Relaxed structures: TaPtCuZn

In TaPtCuZn, one Pt atom in 8 was replaced by Mn, Fe or Ni. All runs used one cell of 32 atoms, in which the atoms and the lattice relaxed.

TaPtCuZn (F-43m), relaxed in PBEsol:
{"group": "F-43m", "cell": {"a": 6.14}, "sites": [["Cu", "4c", 0.25, 0.25, 0.25], ["Pt", "4d", 0.25, 0.25, 0.75], ["Ta", "4a", 0, 0, 0], ["Zn", "4b", 0, 0, 0.5]]}

TaPtCuZn (F-43m), relaxed in r2SCAN+rVV10:
{"group": "F-43m", "cell": {"a": 6.145}, "sites": [["Cu", "4c", 0.25, 0.25, 0.25], ["Pt", "4d", 0.25, 0.25, 0.75], ["Ta", "4a", 0, 0, 0], ["Zn", "4b", 0, 0, 0.5]]}

TaPtCuZn (F-43m), relaxed in HSE06:
{"group": "F-43m", "cell": {"a": 6.178}, "sites": [["Cu", "4c", 0.25, 0.25, 0.25], ["Pt", "4d", 0.25, 0.25, 0.75], ["Ta", "4a", 0, 0, 0], ["Zn", "4b", 0, 0, 0.5]]}

TaPtCuZn (F-43m), relaxed in HISS:
{"group": "F-43m", "cell": {"a": 6.157}, "sites": [["Cu", "4c", 0.25, 0.25, 0.25], ["Pt", "4d", 0.25, 0.25, 0.75], ["Ta", "4a", 0, 0, 0], ["Zn", "4b", 0, 0, 0.5]]}

Mn substituting for Pt in TaPtCuZn (F-43m), 1 in 8, relaxed in r2SCAN:
{"group": "F-43m", "cell": {"a": 12.292}, "sites": [["Cu", "4a", 0, 0, 0], ["Cu", "4b", 0, 0, 0.5], ["Cu", "24g", 0.0045, 0.25, 0.75], ["Mn", "4d", 0.25, 0.25, 0.75], ["Pt", "4c", 0.25, 0.25, 0.25], ["Pt", "24f", 0, 0, 0.2482], ["Ta", "16e", 0.1254, 0.1254, 0.1254], ["Ta", "16e", 0.1279, 0.1279, 0.6279], ["Zn", "16e", 0.1247, 0.1247, 0.3753], ["Zn", "16e", 0.1293, 0.1293, 0.8707]]}

Mn substituting for Pt in TaPtCuZn (F-43m), 1 in 8, relaxed in PBEsol:
{"group": "F-43m", "cell": {"a": 12.24}, "sites": [["Cu", "4a", 0, 0, 0], ["Cu", "4b", 0, 0, 0.5], ["Cu", "24g", 0.0037, 0.25, 0.75], ["Mn", "4d", 0.25, 0.25, 0.75], ["Pt", "4c", 0.25, 0.25, 0.25], ["Pt", "24f", 0, 0, 0.2483], ["Ta", "16e", 0.1253, 0.1253, 0.1253], ["Ta", "16e", 0.1281, 0.1281, 0.6281], ["Zn", "16e", 0.1246, 0.1246, 0.3754], ["Zn", "16e", 0.1292, 0.1292, 0.8708]]}

Mn substituting for Pt in TaPtCuZn (F-43m), 1 in 8, relaxed in r2SCAN+rVV10:
{"group": "F-43m", "cell": {"a": 12.249}, "sites": [["Cu", "4a", 0, 0, 0], ["Cu", "4b", 0, 0, 0.5], ["Cu", "24g", 0.0043, 0.25, 0.75], ["Mn", "4d", 0.25, 0.25, 0.75], ["Pt", "4c", 0.25, 0.25, 0.25], ["Pt", "24f", 0, 0, 0.2483], ["Ta", "16e", 0.1254, 0.1254, 0.1254], ["Ta", "16e", 0.1279, 0.1279, 0.6279], ["Zn", "16e", 0.1247, 0.1247, 0.3753], ["Zn", "16e", 0.1292, 0.1292, 0.8708]]}

Mn substituting for Pt in TaPtCuZn (F-43m), 1 in 8, relaxed in HSE06:
{"group": "F-43m", "cell": {"a": 12.324}, "sites": [["Cu", "4a", 0, 0, 0], ["Cu", "4b", 0, 0, 0.5], ["Cu", "24g", 0.0049, 0.25, 0.75], ["Mn", "4d", 0.25, 0.25, 0.75], ["Pt", "4c", 0.25, 0.25, 0.25], ["Pt", "24f", 0, 0, 0.2486], ["Ta", "16e", 0.1256, 0.1256, 0.1256], ["Ta", "16e", 0.1273, 0.1273, 0.6273], ["Zn", "16e", 0.1251, 0.1251, 0.3749], ["Zn", "16e", 0.1293, 0.1293, 0.8707]]}

Fe substituting for Pt in TaPtCuZn (F-43m), 1 in 8, relaxed in r2SCAN:
{"group": "F-43m", "cell": {"a": 12.28}, "sites": [["Cu", "4a", 0, 0, 0], ["Cu", "4b", 0, 0, 0.5], ["Cu", "24g", 0.001, 0.25, 0.75], ["Fe", "4d", 0.25, 0.25, 0.75], ["Pt", "4c", 0.25, 0.25, 0.25], ["Pt", "24f", 0, 0, 0.2486], ["Ta", "16e", 0.1252, 0.1252, 0.1252], ["Ta", "16e", 0.1294, 0.1294, 0.6294], ["Zn", "16e", 0.1243, 0.1243, 0.3757], ["Zn", "16e", 0.1292, 0.1292, 0.8708]]}

Fe substituting for Pt in TaPtCuZn (F-43m), 1 in 8, relaxed in PBEsol:
{"group": "F-43m", "cell": {"a": 12.23}, "sites": [["Cu", "4a", 0, 0, 0], ["Cu", "4b", 0, 0, 0.5], ["Cu", "24g", 0.0004, 0.25, 0.75], ["Fe", "4d", 0.25, 0.25, 0.75], ["Pt", "4c", 0.25, 0.25, 0.25], ["Pt", "24f", 0, 0, 0.2487], ["Ta", "16e", 0.125, 0.125, 0.125], ["Ta", "16e", 0.1294, 0.1294, 0.6294], ["Zn", "16e", 0.1243, 0.1243, 0.3757], ["Zn", "16e", 0.1292, 0.1292, 0.8708]]}

Fe substituting for Pt in TaPtCuZn (F-43m), 1 in 8, relaxed in r2SCAN+rVV10:
{"group": "F-43m", "cell": {"a": 12.238}, "sites": [["Cu", "4a", 0, 0, 0], ["Cu", "4b", 0, 0, 0.5], ["Cu", "24g", 0.0009, 0.25, 0.75], ["Fe", "4d", 0.25, 0.25, 0.75], ["Pt", "4c", 0.25, 0.25, 0.25], ["Pt", "24f", 0, 0, 0.2487], ["Ta", "16e", 0.1251, 0.1251, 0.1251], ["Ta", "16e", 0.1294, 0.1294, 0.6294], ["Zn", "16e", 0.1243, 0.1243, 0.3757], ["Zn", "16e", 0.1291, 0.1291, 0.8709]]}

Fe substituting for Pt in TaPtCuZn (F-43m), 1 in 8, relaxed in HSE06:
{"group": "F-43m", "cell": {"a": 12.309}, "sites": [["Cu", "4a", 0, 0, 0], ["Cu", "4b", 0, 0, 0.5], ["Cu", "24g", 0.0015, 0.25, 0.75], ["Fe", "4d", 0.25, 0.25, 0.75], ["Pt", "4c", 0.25, 0.25, 0.25], ["Pt", "24f", 0, 0, 0.2487], ["Ta", "16e", 0.1253, 0.1253, 0.1253], ["Ta", "16e", 0.1295, 0.1295, 0.6295], ["Zn", "16e", 0.1246, 0.1246, 0.3754], ["Zn", "16e", 0.1288, 0.1288, 0.8712]]}

Ni substituting for Pt in TaPtCuZn (F-43m), 1 in 8, relaxed in r2SCAN:
{"group": "F-43m", "cell": {"a": 12.279}, "sites": [["Cu", "4a", 0, 0, 0], ["Cu", "4b", 0, 0, 0.5], ["Cu", "24g", 0.0009, 0.25, 0.25], ["Ni", "4d", 0.25, 0.25, 0.75], ["Pt", "4c", 0.25, 0.25, 0.25], ["Pt", "24f", 0, 0, 0.2493], ["Ta", "16e", 0.1248, 0.1248, 0.1248], ["Ta", "16e", 0.128, 0.128, 0.628], ["Zn", "16e", 0.1244, 0.1244, 0.3756], ["Zn", "16e", 0.1298, 0.1298, 0.8702]]}

Ni substituting for Pt in TaPtCuZn (F-43m), 1 in 8, relaxed in PBEsol:
{"group": "F-43m", "cell": {"a": 12.23}, "sites": [["Cu", "4a", 0, 0, 0], ["Cu", "4b", 0, 0, 0.5], ["Cu", "24g", 0.0015, 0.25, 0.25], ["Ni", "4d", 0.25, 0.25, 0.75], ["Pt", "4c", 0.25, 0.25, 0.25], ["Pt", "24f", 0, 0, 0.2494], ["Ta", "16e", 0.1247, 0.1247, 0.1247], ["Ta", "16e", 0.1282, 0.1282, 0.6282], ["Zn", "16e", 0.1244, 0.1244, 0.3756], ["Zn", "16e", 0.1297, 0.1297, 0.8703]]}

Ni substituting for Pt in TaPtCuZn (F-43m), 1 in 8, relaxed in r2SCAN+rVV10:
{"group": "F-43m", "cell": {"a": 12.237}, "sites": [["Cu", "4a", 0, 0, 0], ["Cu", "4b", 0, 0, 0.5], ["Cu", "24g", 0.0013, 0.25, 0.25], ["Ni", "4d", 0.25, 0.25, 0.75], ["Pt", "4c", 0.25, 0.25, 0.25], ["Pt", "24f", 0, 0, 0.2494], ["Ta", "16e", 0.1248, 0.1248, 0.1248], ["Ta", "16e", 0.1282, 0.1282, 0.6282], ["Zn", "16e", 0.1244, 0.1244, 0.3756], ["Zn", "16e", 0.1297, 0.1297, 0.8703]]}

Ni substituting for Pt in TaPtCuZn (F-43m), 1 in 8, relaxed in HSE06:
{"group": "F-43m", "cell": {"a": 12.307}, "sites": [["Cu", "4a", 0, 0, 0], ["Cu", "4b", 0, 0, 0.5], ["Cu", "24g", 0.0009, 0.25, 0.25], ["Ni", "4d", 0.25, 0.25, 0.75], ["Pt", "4c", 0.25, 0.25, 0.25], ["Pt", "24f", 0, 0, 0.2495], ["Ta", "16e", 0.1248, 0.1248, 0.1248], ["Ta", "16e", 0.1276, 0.1276, 0.6276], ["Zn", "16e", 0.1245, 0.1245, 0.3755], ["Zn", "16e", 0.1295, 0.1295, 0.8705]]}

Ni substituting for Pt in TaPtCuZn (F-43m), 1 in 8, relaxed in HISS:
{"group": "F-43m", "cell": {"a": 12.265}, "sites": [["Cu", "4a", 0, 0, 0], ["Cu", "4b", 0, 0, 0.5], ["Cu", "24g", 0.0011, 0.25, 0.25], ["Ni", "4d", 0.25, 0.25, 0.75], ["Pt", "4c", 0.25, 0.25, 0.25], ["Pt", "24f", 0, 0, 0.2496], ["Ta", "16e", 0.1248, 0.1248, 0.1248], ["Ta", "16e", 0.1277, 0.1277, 0.6277], ["Zn", "16e", 0.1245, 0.1245, 0.3755], ["Zn", "16e", 0.1295, 0.1295, 0.8705]]}
